Relaxed structures: Ca3LaFe4C4

Biaxial strain was applied to Ca3LaFe4C4 in the (100) plane. Positive strain is tensile. Indices refer to the conventional cell of the ordered crystal (I4mm). On the tetragonal axes of the simpler crystal in which La and Ca aren't told apart, (100) is of the type {110}. The atoms and the rest of the lattice relaxed, so that the only stress is the imposed one.

Ca3LaFe4C4 (I4mm), relaxed in r2SCAN+SOC:
{"group": "I4mm", "cell": {"a": 4.89, "c": 16.371}, "sites": [["C", "2a", 0, 0, 0.2012], ["C", "2a", 0, 0, 0.6967], ["C", "4b", 0, 0.5, 0.3024], ["Ca", "2a", 0, 0, 0.8969], ["Ca", "4b", 0, 0.5, 0.1048], ["Fe", "8c", 0.2486, 0.2486, 0.7496], ["La", "2a", 0, 0, 0.3925]]}

Ca3LaFe4C4 (I4mm), relaxed in HISS:
{"group": "I4mm", "cell": {"a": 4.937, "c": 16.116}, "sites": [["C", "2a", 0, 0, 0.2052], ["C", "2a", 0, 0, 0.7075], ["C", "4b", 0, 0.5, 0.2954], ["Ca", "2a", 0, 0, 0.3966], ["Ca", "4b", 0, 0.5, 0.1061], ["Fe", "8c", 0.2495, 0.2495, 0.2497], ["La", "2a", 0, 0, 0.8885]]}

Ca3LaFe4C4 (I4mm), relaxed in HSE06:
{"group": "I4mm", "cell": {"a": 4.928, "c": 16.176}, "sites": [["C", "2a", 0, 0, 0.2024], ["C", "2a", 0, 0, 0.7055], ["C", "4b", 0, 0.5, 0.2979], ["Ca", "2a", 0, 0, 0.3972], ["Ca", "4b", 0, 0.5, 0.1053], ["Fe", "8c", 0.2493, 0.2493, 0.2498], ["La", "2a", 0, 0, 0.8893]]}

Ca3LaFe4C4 (I4mm), -0.5% biaxial strain in the (100) plane, relaxed in r2SCAN:
{"group": "Imm2", "cell": {"a": 4.863, "b": 4.89, "c": 16.302}, "sites": [["C", "2a", 0, 0, 0.2996], ["C", "2a", 0, 0, 0.8039], ["C", "2b", 0, 0.5, 0.1969], ["C", "2b", 0, 0.5, 0.6969], ["Ca", "2a", 0, 0, 0.6026], ["Ca", "2b", 0, 0.5, 0.3958], ["Ca", "2b", 0, 0.5, 0.8958], ["Fe", "8e", 0.2486, 0.2486, 0.7505], ["La", "2a", 0, 0, 0.1064]]}

Ca3LaFe4C4 (I4mm), -0.5% biaxial strain in the (100) plane, relaxed in PBEsol:
{"group": "Imm2", "cell": {"a": 4.824, "b": 4.85, "c": 16.104}, "sites": [["C", "2a", 0, 0, 0.3021], ["C", "2a", 0, 0, 0.8052], ["C", "2b", 0, 0.5, 0.1947], ["C", "2b", 0, 0.5, 0.6947], ["Ca", "2a", 0, 0, 0.6029], ["Ca", "2b", 0, 0.5, 0.3965], ["Ca", "2b", 0, 0.5, 0.8966], ["Fe", "8e", 0.2488, 0.2489, 0.7506], ["La", "2a", 0, 0, 0.1052]]}

Ca3LaFe4C4 (I4mm), -0.5% biaxial strain in the (100) plane, relaxed in r2SCAN+SOC:
{"group": "Imm2", "cell": {"a": 4.866, "b": 4.893, "c": 16.289}, "sites": [["C", "2a", 0, 0, 0.2994], ["C", "2a", 0, 0, 0.8039], ["C", "2b", 0, 0.5, 0.1971], ["C", "2b", 0, 0.5, 0.6971], ["Ca", "2a", 0, 0, 0.6026], ["Ca", "2b", 0, 0.5, 0.3958], ["Ca", "2b", 0, 0.5, 0.8958], ["Fe", "8e", 0.2486, 0.2486, 0.7505], ["La", "2a", 0, 0, 0.1065]]}

Ca3LaFe4C4 (I4mm), -0.5% biaxial strain in the (100) plane, relaxed in HISS:
{"group": "Imm2", "cell": {"a": 4.913, "b": 4.943, "c": 16.033}, "sites": [["C", "2a", 0, 0, 0.2953], ["C", "2a", 0, 0, 0.7929], ["C", "2b", 0, 0.5, 0.2043], ["C", "2b", 0, 0.5, 0.704], ["Ca", "2a", 0, 0, 0.1029], ["Ca", "2b", 0, 0.5, 0.3943], ["Ca", "2b", 0, 0.5, 0.8944], ["Fe", "8e", 0.2495, 0.2495, 0.2503], ["La", "2a", 0, 0, 0.6108]]}

Ca3LaFe4C4 (I4mm), -1% biaxial strain in the (100) plane, relaxed in r2SCAN:
{"group": "Imm2", "cell": {"a": 4.838, "b": 4.893, "c": 16.22}, "sites": [["C", "2a", 0, 0, 0.3045], ["C", "2a", 0, 0, 0.8002], ["C", "2b", 0, 0.5, 0.1963], ["C", "2b", 0, 0.5, 0.6964], ["Ca", "2a", 0, 0, 0.1022], ["Ca", "2b", 0, 0.5, 0.3964], ["Ca", "2b", 0, 0.5, 0.8963], ["Fe", "8e", 0.2486, 0.2486, 0.2506], ["La", "2a", 0, 0, 0.6054]]}

Ca3LaFe4C4 (I4mm), -1% biaxial strain in the (100) plane, relaxed in PBEsol:
{"group": "Imm2", "cell": {"a": 4.8, "b": 4.852, "c": 16.023}, "sites": [["C", "2a", 0, 0, 0.3029], ["C", "2a", 0, 0, 0.8059], ["C", "2b", 0, 0.5, 0.1941], ["C", "2b", 0, 0.5, 0.694], ["Ca", "2a", 0, 0, 0.6024], ["Ca", "2b", 0, 0.5, 0.3971], ["Ca", "2b", 0, 0.5, 0.8972], ["Fe", "8e", 0.2489, 0.2489, 0.7506], ["La", "2a", 0, 0, 0.1042]]}

Ca3LaFe4C4 (I4mm), -1% biaxial strain in the (100) plane, relaxed in r2SCAN+SOC:
{"group": "Imm2", "cell": {"a": 4.841, "b": 4.896, "c": 16.207}, "sites": [["C", "2a", 0, 0, 0.3], ["C", "2a", 0, 0, 0.8045], ["C", "2b", 0, 0.5, 0.1965], ["C", "2b", 0, 0.5, 0.6965], ["Ca", "2a", 0, 0, 0.6021], ["Ca", "2b", 0, 0.5, 0.3963], ["Ca", "2b", 0, 0.5, 0.8964], ["Fe", "8e", 0.2486, 0.2486, 0.7505], ["La", "2a", 0, 0, 0.1056]]}

Ca3LaFe4C4 (I4mm), -1% biaxial strain in the (100) plane, relaxed in HISS:
{"group": "Imm2", "cell": {"a": 4.888, "b": 4.949, "c": 15.952}, "sites": [["C", "2a", 0, 0, 0.2932], ["C", "2a", 0, 0, 0.7959], ["C", "2b", 0, 0.5, 0.2036], ["C", "2b", 0, 0.5, 0.7041], ["Ca", "2a", 0, 0, 0.6024], ["Ca", "2b", 0, 0.5, 0.3949], ["Ca", "2b", 0, 0.5, 0.8946], ["Fe", "8e", 0.2494, 0.2495, 0.7503], ["La", "2a", 0, 0, 0.1101]]}

Ca3LaFe4C4 (I4mm), -1.5% biaxial strain in the (100) plane, relaxed in r2SCAN:
{"group": "Imm2", "cell": {"a": 4.814, "b": 4.896, "c": 16.138}, "sites": [["C", "2a", 0, 0, 0.301], ["C", "2a", 0, 0, 0.8051], ["C", "2b", 0, 0.5, 0.1958], ["C", "2b", 0, 0.5, 0.6957], ["Ca", "2a", 0, 0, 0.6018], ["Ca", "2b", 0, 0.5, 0.3969], ["Ca", "2b", 0, 0.5, 0.8969], ["Fe", "8e", 0.2486, 0.2487, 0.7506], ["La", "2a", 0, 0, 0.1045]]}

Ca3LaFe4C4 (I4mm), -1.5% biaxial strain in the (100) plane, relaxed in PBEsol:
{"group": "Imm2", "cell": {"a": 4.776, "b": 4.853, "c": 15.942}, "sites": [["C", "2a", 0, 0, 0.3038], ["C", "2a", 0, 0, 0.8066], ["C", "2b", 0, 0.5, 0.1934], ["C", "2b", 0, 0.5, 0.6933], ["Ca", "2a", 0, 0, 0.6019], ["Ca", "2b", 0, 0.5, 0.3977], ["Ca", "2b", 0, 0.5, 0.8978], ["Fe", "8e", 0.2489, 0.249, 0.7506], ["La", "2a", 0, 0, 0.1032]]}

Ca3LaFe4C4 (I4mm), -1.5% biaxial strain in the (100) plane, relaxed in r2SCAN+SOC:
{"group": "Imm2", "cell": {"a": 4.817, "b": 4.899, "c": 16.126}, "sites": [["C", "2a", 0, 0, 0.3051], ["C", "2a", 0, 0, 0.8008], ["C", "2b", 0, 0.5, 0.1959], ["C", "2b", 0, 0.5, 0.6959], ["Ca", "2a", 0, 0, 0.1017], ["Ca", "2b", 0, 0.5, 0.3969], ["Ca", "2b", 0, 0.5, 0.8968], ["Fe", "8e", 0.2486, 0.2487, 0.2506], ["La", "2a", 0, 0, 0.6047]]}

Ca3LaFe4C4 (I4mm), -1.5% biaxial strain in the (100) plane, relaxed in HISS:
{"group": "Imm2", "cell": {"a": 4.863, "b": 4.954, "c": 15.872}, "sites": [["C", "2a", 0, 0, 0.2936], ["C", "2a", 0, 0, 0.7964], ["C", "2b", 0, 0.5, 0.2031], ["C", "2b", 0, 0.5, 0.7038], ["Ca", "2a", 0, 0, 0.602], ["Ca", "2b", 0, 0.5, 0.3953], ["Ca", "2b", 0, 0.5, 0.8951], ["Fe", "8e", 0.2494, 0.2495, 0.7503], ["La", "2a", 0, 0, 0.1095]]}

Ca3LaFe4C4 (I4mm), -1.5% biaxial strain in the (100) plane, relaxed in HSE06:
{"group": "Imm2", "cell": {"a": 4.854, "b": 4.946, "c": 15.93}, "sites": [["C", "2a", 0, 0, 0.2957], ["C", "2a", 0, 0, 0.7992], ["C", "2b", 0, 0.5, 0.2008], ["C", "2b", 0, 0.5, 0.701], ["Ca", "2a", 0, 0, 0.6014], ["Ca", "2b", 0, 0.5, 0.3961], ["Ca", "2b", 0, 0.5, 0.8961], ["Fe", "8e", 0.249, 0.2493, 0.7502], ["La", "2a", 0, 0, 0.1087]]}

Ca3LaFe4C4 (I4mm), -1.5% biaxial strain in the (100) plane, other dimensions held, relaxed in r2SCAN:
{"group": "Imm2", "cell": {"a": 4.814, "b": 4.887, "c": 16.138}, "sites": [["C", "2a", 0, 0, 0.3052], ["C", "2a", 0, 0, 0.8013], ["C", "2b", 0, 0.5, 0.1955], ["C", "2b", 0, 0.5, 0.6956], ["Ca", "2a", 0, 0, 0.1018], ["Ca", "2b", 0, 0.5, 0.397], ["Ca", "2b", 0, 0.5, 0.8969], ["Fe", "8e", 0.2487, 0.2487, 0.2506], ["La", "2a", 0, 0, 0.6043]]}

Ca3LaFe4C4 (I4mm), -1.5% biaxial strain in the (100) plane, other dimensions held, relaxed in PBEsol:
{"group": "Imm2", "cell": {"a": 4.776, "b": 4.848, "c": 15.942}, "sites": [["C", "2a", 0, 0, 0.3039], ["C", "2a", 0, 0, 0.8067], ["C", "2b", 0, 0.5, 0.1933], ["C", "2b", 0, 0.5, 0.6932], ["Ca", "2a", 0, 0, 0.6019], ["Ca", "2b", 0, 0.5, 0.3977], ["Ca", "2b", 0, 0.5, 0.8978], ["Fe", "8e", 0.2489, 0.249, 0.7506], ["La", "2a", 0, 0, 0.1031]]}

Ca3LaFe4C4 (I4mm), -1.5% biaxial strain in the (100) plane, other dimensions held, relaxed in r2SCAN+SOC:
{"group": "Imm2", "cell": {"a": 4.817, "b": 4.89, "c": 16.126}, "sites": [["C", "2a", 0, 0, 0.3052], ["C", "2a", 0, 0, 0.801], ["C", "2b", 0, 0.5, 0.1957], ["C", "2b", 0, 0.5, 0.6957], ["Ca", "2a", 0, 0, 0.1017], ["Ca", "2b", 0, 0.5, 0.397], ["Ca", "2b", 0, 0.5, 0.8969], ["Fe", "8e", 0.2486, 0.2487, 0.2506], ["La", "2a", 0, 0, 0.6045]]}

Ca3LaFe4C4 (I4mm), -1.5% biaxial strain in the (100) plane, other dimensions held, relaxed in HISS:
{"group": "Imm2", "cell": {"a": 4.863, "b": 4.937, "c": 15.872}, "sites": [["C", "2a", 0, 0, 0.2938], ["C", "2a", 0, 0, 0.7967], ["C", "2b", 0, 0.5, 0.203], ["C", "2b", 0, 0.5, 0.7035], ["Ca", "2a", 0, 0, 0.6019], ["Ca", "2b", 0, 0.5, 0.3953], ["Ca", "2b", 0, 0.5, 0.8951], ["Fe", "8e", 0.2494, 0.2494, 0.7503], ["La", "2a", 0, 0, 0.1094]]}
